CsRhSe2 (R3m)

CsRhSe2 was derived from KRhSe2 (R3m) by replacing K by Cs.

Structure relaxed by r2SCAN in the program VASP. Also run on that structure: G0W0@r2SCAN (VASP).

Computing times, on virtual CPUs of a shared AMD EPYC server
Method | k-points | One run
r2SCAN (VASP) | 12×12×12 | not given
rSCAN (GPAW) | 12×12×12 | 33 min on 2 CPUs
TASK (VASP) | 12×12×12 | not given
r2SCANh (VASP) | 7×7×7 | not given
HSE06 (VASP) | 7×7×7 | not given
G0W0@r2SCAN (VASP) | 6×6×6 | not given
QSGW (VASP) | 3×3×3 | not given
One run is the wall time to compute the 4-atom cell from scratch, at fixed geometry with those k-points, plus any analysis of its bands, orbitals and charges, which differs between methods.

The G0W0@r2SCAN k-mesh misses a band edge, which was reached by a step of 0.33 eV along the r2SCAN bands. For the thermal conductivity, force constants were fitted to randomly displaced supercells, with k-meshes of their own, for the phonons' Boltzmann equation with three-phonon, four-phonon and isotope scattering. The crystal is perfect, ordered and at its 0 K volume, and conduction and scattering by electrons are left out. With r2SCAN or PBEsol, half of about 90 measured crystals came within a fifth and nine in ten within a factor of 2, not counting the softest and most anharmonic, for which no value is given. Where no program gave Born charges under r2SCAN, PBEsol's were used, which in eleven tests changed a value by up to 4%. A learned potential lacks long-range dipole forces, and is typically 10 to 25% from DFT.

The crystal is trigonal (R3m). Its primitive cell in extended XYZ format, in Å:
4
Lattice="-1.9503 3.378 0 1.9503 3.378 0 1.9503 -1.126 -7.79" pbc="T T T"
Cs 0 2.252 -7.789
Se 1.95 1.126 -5.131
Se 0 2.252 -2.752
Rh 1.95 3.378 -3.952

At 0 K, r2SCAN finds no imaginary vibration at the zone centre.

Property | r2SCAN | G0W0@r2SCAN
Band gap (eV) | 1.13 | 1.55
Formation energy (eV/atom) | −0.818 | n/a
Volume per atom (Å³) | 25.66 | n/a
Mean lattice thermal conductivity at 300 K (W/(m K)) | 5.01 | n/a

In r2SCAN the gap is indirect; the valence edge is mainly Rh d and Se p; the conduction edge is mainly Rh d. QSGW tends to overestimate gaps. The self-consistent QSGW in the program VASP gives a band gap of 2.15 eV. The machine-learned potential PET-OMAD-S disagrees on the mean lattice thermal conductivity at 300 K, giving 2.97 W/(m K).